Relaxed structures: RbAmO2F2

Films of RbAmO2F2 with (11-20) faces were cut to different thicknesses. Each has the bulk's composition, and bare surfaces. The in-plane lattice was held at the bulk's, and all atoms relaxed.

RbAmO2F2 (R-3m), spin-polarized, relaxed in r2SCAN:
{"group": "R-3m", "cell": {"a": 4.268, "c": 19.837}, "sites": [["Am", "3a", 0, 0, 0], ["F", "6c", 0, 0, 0.3506], ["O", "6c", 0, 0, 0.092], ["Rb", "3b", 0, 0, 0.5]]}

The (11-20) surface of RbAmO2F2 (R-3m), 4.2 Å film, spin-polarized, relaxed in PBEsol:
12
Lattice="7.0328 0.0004 0 -2.5452 6.8712 0 0 0 15.1173" pbc="T T F"
Rb 0.971 6.87 6.063
F 6.359 1.429 6.174
F -1.872 5.44 6.174
O 4.081 2.754 7.178
Am -1.273 3.434 7.218
O 0.406 4.114 7.178
O 1.679 0.678 7.939
O 2.809 6.19 7.939
Am -2.545 6.87 7.899
F -0.599 2.004 8.943
F 5.087 4.864 8.943
Rb 2.244 3.434 9.055

The (11-20) surface of RbAmO2F2 (R-3m), 4.2 Å film, spin-polarized, relaxed in r2SCAN:
12
Lattice="7.0546 -0.015 0 -2.5682 6.9332 0 0 0 15.1173" pbc="T T F"
Rb 0.959 6.924 6.035
F 6.373 1.425 6.174
F -1.887 5.49 6.174
O 4.093 2.77 7.174
Am -1.284 3.465 7.213
O 0.394 4.145 7.174
O 1.678 0.679 7.943
O 2.809 6.236 7.943
Am -2.568 6.932 7.904
F -0.603 2.023 8.943
F 5.089 4.892 8.943
Rb 2.243 3.457 9.082

The (11-20) surface of RbAmO2F2 (R-3m), 6.3 Å film, spin-polarized, relaxed in PBEsol:
18
Lattice="7.0328 0.0004 0 -2.5452 6.8712 0 0 0 17.2323" pbc="T T F"
Rb 0.971 6.869 6.403
F 6.265 1.185 6.452
O 4.042 2.862 6.534
O 0.445 4.005 6.534
F -1.778 5.682 6.452
Am 5.76 3.434 6.612
O 1.733 0.586 8.616
F -0.55 2.411 8.616
Rb 2.244 3.434 8.616
F 5.038 4.456 8.616
O 2.755 6.281 8.616
Am 4.488 6.869 8.616
Am 5.76 3.434 10.621
O 4.042 2.862 10.698
O 0.445 4.005 10.698
F 6.265 1.185 10.78
F -1.778 5.683 10.78
Rb 0.971 6.869 10.829

The (11-20) surface of RbAmO2F2 (R-3m), 8.5 Å film, spin-polarized, relaxed in PBEsol:
24
Lattice="7.0328 0.0004 0 -2.5452 6.8712 0 0 0 19.3472" pbc="T T F"
Rb 0.971 6.869 6.272
F 6.394 1.234 6.411
F -1.906 5.632 6.411
O 4.072 2.769 6.684
O 0.415 4.097 6.684
Am 5.76 3.433 6.759
O 1.73 0.589 8.399
O 2.757 6.277 8.399
Am 4.488 6.869 8.4
F -0.521 2.423 8.715
Rb 2.244 3.433 8.722
F 5.008 4.444 8.715
F 6.281 1.008 10.632
F -1.793 5.858 10.632
Rb 0.971 6.869 10.625
O 4.03 2.841 10.948
Am 5.76 3.433 10.947
O 0.457 4.025 10.948
Am 4.488 6.869 12.588
O 1.688 0.662 12.664
O 2.799 6.204 12.664
F -0.634 2.197 12.936
F 5.121 4.669 12.936
Rb 2.244 3.433 13.075

The (11-20) surface of RbAmO2F2 (R-3m), 8.5 Å film, spin-polarized, relaxed in r2SCAN:
24
Lattice="7.0546 -0.015 0 -2.5682 6.9332 0 0 0 19.3472" pbc="T T F"
Rb 0.959 6.923 6.26
F 6.395 1.223 6.436
F -1.908 5.69 6.436
O 4.081 2.789 6.65
Am 5.77 3.449 6.748
O 0.406 4.123 6.65
O 1.722 0.604 8.396
O 2.765 6.309 8.396
Am 4.486 6.915 8.411
F -0.498 2.475 8.732
Rb 2.243 3.456 8.717
F 4.984 4.438 8.732
F 6.268 0.971 10.616
F -1.782 5.942 10.616
Rb 0.959 6.923 10.63
Am 5.77 3.449 10.936
O 4.049 2.842 10.951
O 0.438 4.07 10.951
Am 4.486 6.915 12.599
O 1.69 0.657 12.697
O 2.797 6.256 12.697
F -0.624 2.223 12.911
F 5.111 4.689 12.911
Rb 2.243 3.456 13.087
